Computed properties of Mn8Te3Se5 (Cm)

This crystal was modelled from ZnTe (R-3m) by replacing 62.5% of the Te by Se in an ordered pattern, then replacing Zn by Mn.

Method
rVV10: plane-wave DFT, gave the structure
HSE06: hybrid DFT, at the rVV10 geometry

Computing times, on virtual CPUs of a shared AMD EPYC server
Method | k-points | One run
rVV10 | 4×4×4 | 2.9 min on 2 CPUs
HSE06 | 4×4×4 | 2.5 min on 16 CPUs
PBEsol+DMFT (w2dynamics) | 6×6×6 | not given
One run is the wall time to compute the 16-atom cell from scratch, at fixed geometry with those k-points, plus any analysis of its bands, orbitals and charges, which differs between methods. DMFT's k-points and times are for primitive cells, which can have fewer atoms, and one run covers its bands and all the iterations of its loop.

A machine-learned potential finds that this structure, once disturbed, distorts and gains at least 33 meV per atom. The formation energy's elemental references include antiferromagnetic fcc Mn. HSE06 tends to make a metal's bands too wide and its moments too large, so a GGA is often nearer to measurement. Bulk Mn8Te3Se5 was computed with parallel spins. At its relaxed geometry under rVV10, the lower of two antiparallel starts ends about 200 meV per magnetic atom lower, so the moment, gap and stability given are not the ground state's. The geometry comes from the rVV10 functional, which tends to make lattice constants too large, by up to about 3%.

Structure
data_Mn8Te3Se5
_symmetry_space_group_name_H-M 'Cm'
_symmetry_Int_Tables_number 8
_cell_length_a 13.534
_cell_length_b 7.837
_cell_length_c 8.103
_cell_angle_alpha 90
_cell_angle_beta 123.94
_cell_angle_gamma 90
loop_
_atom_site_label
_atom_site_fract_x
_atom_site_fract_y
_atom_site_fract_z
Mn1 0.1208 0 0.3853
Mn2 0.3863 0.2528 0.3917
Mn3 0.6171 0 0.3881
Mn4 0.1185 0.2411 0.6155
Mn5 0.885 0 0.6169
Mn6 0.3741 0 0.6165
Se1 0.2541 0 0.7546
Se2 0.005 0.2543 0.764
Te1 0.7653 0 0.7846
Se3 0.496 0.2513 0.2392
Te2 0.7339 0 0.2175
Te3 0.238 0 0.2158

Stability
At 0 K, rVV10 finds no imaginary vibration at the zone centre.

Properties
Method | Formation energy (eV/atom) | Spin moment per atom (μB) | Volume per atom (Å³) | Bulk modulus (GPa)
rVV10 | −0.098 | 1.41 | 22.28 | 29
HSE06 | n/a | 2.37 | n/a | n/a

It has no band gap in rVV10, and the states at the Fermi level are mainly Mn d. It has none in HSE06 either. r2SCAN+rVV10 in a DFT program has no result, as it relaxes the crystal to another structure. Dynamical mean-field theory (PBEsol+DMFT in w2dynamics; U = 6 eV and J = 0.76 eV on Mn d; a static U of 3 eV on Se p and 2 eV on Te p) describes the paramagnet at 600 K. Such results depend on U and J, and some true Mott insulators stay metals. The paramagnet is a bad metal, in which d electrons of Mn scatter too strongly to form quasiparticles, so it has no mass enhancement. It has unscreened d moments of up to 3.9 μB.